Computed properties of Gd4PtHg2Ga (Pmmm)

This crystal was built from Gd4AuHg2Ga (Pmmm; itself made from Gd2AgZn by substitution) by replacing Au by Pt.

PBEsol: plane-wave DFT, gave the structure
HSE06: hybrid DFT, relaxed for itself
PET-OMat-S: machine-learned potential, relaxed for itself

Computing times, on virtual CPUs of a shared AMD EPYC server
Method | k-points | One run
PBEsol | 10×5×5 | 2.6 min on 1 CPU
r2SCAN | 10×5×5 | 72 s on 2 CPUs
HSE06 | 8×4×4 | 95 s on 12 CPUs
PET-OMat-S | n/a | under 1 s on 1 CPU
One run is the wall time to compute the 8-atom cell from scratch, at fixed geometry with those k-points, plus any analysis of its bands, orbitals and charges, which differs between methods.

PBEsol: Without U the 4f levels lie too near the Fermi level. HSE06: An open 4f shell can settle in one of several states, which need not be the lowest. HSE06 tends to make a metal's bands too wide and its moments too large, so a GGA is often nearer to measurement. The density of states is a broadened average over interpolated bands, and can be 20% or more from the value at the Fermi level itself. Bulk Gd4PtHg2Ga was computed with parallel spins. At its relaxed geometry under PBEsol, the lower of two antiparallel starts ends within 15 meV per magnetic atom, so the true order is left open.

The crystal is orthorhombic (Pmmm). Its primitive cell in fractional coordinates:
a, b, c = 3.602, 7.074, 7.356 Å; α, β, γ = 90°, 90°, 90°
Ga 0.5 0 0.5
Gd 0 0.7433 0.2676
Gd 0 0.7433 0.7324
Gd 0 0.2567 0.2676
Gd 0 0.2567 0.7324
Pt 0.5 0.5 0.5
Hg 0.5 0.5 0
Hg 0.5 0 0

At 0 K, PBEsol finds no imaginary vibration at the zone centre.

Property | PBEsol | HSE06 | PET-OMat-S
Formation energy (eV/atom) | −0.730 | −0.702 | −0.698
Spin moment per atom (μB) | 3.56 | 3.65 | n/a
Volume per atom (Å³) | 23.43 | 24.66 | 24.73
Bulk modulus (GPa) | 75 | n/a | 66
Density of states at E_F (states/eV per atom) | 0.86 | 0.55 | n/a
Shear modulus (GPa) | 26 | n/a | 28

It has no band gap in PBEsol, and the states at the Fermi level are mainly Gd d and Gd f. It has none in HSE06 either.